Crystal record: Mg2ZnSiO5 (Cmme)

This crystal was derived from Cd3SiO5 (P4/nmm) by replacing Cd by Zn, then replacing 66.7% of the Zn by Mg in an ordered pattern.

Structure relaxed by PBE in the program VASP. Also run on that structure: the hybrid HSE06 (VASP) and r2SCAN (VASP). Relaxed separately: the machine-learned potential SevenNet-l3i5.

Computing times, on virtual CPUs of a shared server
Method | k-points | One run
PBE (VASP) | 3×3×4 | 2.2 min on 1 CPU
r2SCAN (VASP) | 3×3×4 | 9.1 min on 1 CPU
HSE06 (VASP) | 2×2×3 | 8.2 min on 2 CPUs
SevenNet-l3i5 | n/a | 1.9 s on 1 CPU
One run is the wall time to compute the 18-atom cell from scratch, at fixed geometry with those k-points, plus any analysis of its bands, orbitals and charges, which differs between methods.

A machine-learned potential finds that this structure, once disturbed, distorts and gains at least 15 meV per atom. The HSE06 k-mesh misses a band edge, which was reached by a step of 0.10 eV along the PBE bands.

The crystal is orthorhombic, Cmme (No. 67), with a = 9.095 Å, b = 9.256 Å, c = 4.625 Å. Its sites are O 4g (0, 1/4, 0.653), 16o (0.152, 0.101, 0.217); Si 4a (1/4, 0, 0); Mg 4g (0, 1/4, 0.079), 4f (1/4, 1/4, 1/2); Zn 4d (0, 0, 1/2). Zn has 6 O at 2.12 to 2.42 Å; Si has 4 O at 1.64 Å.

At 0 K, SevenNet-l3i5 finds it unstable, with imaginary vibration at the zone centre (down to 146i cm⁻¹).

Property | Method and value
Band gap (eV) | PBE gives 2.41, HSE06 gives 4.01, r2SCAN gives 2.99
Formation energy (eV/atom) | PBE gives −2.441, SevenNet-l3i5 gives −2.420
Volume per atom (Å³) | PBE gives 10.82, SevenNet-l3i5 gives 10.84
Bulk modulus (GPa) | SevenNet-l3i5 gives 143
Harmonic-mean electron mass (m_e) | PBE gives 0.334
Harmonic-mean hole mass (m_e) | PBE gives 1.70

In PBE the gap is indirect; the valence edge is mainly O p; the conduction edge is mainly Zn s and O s.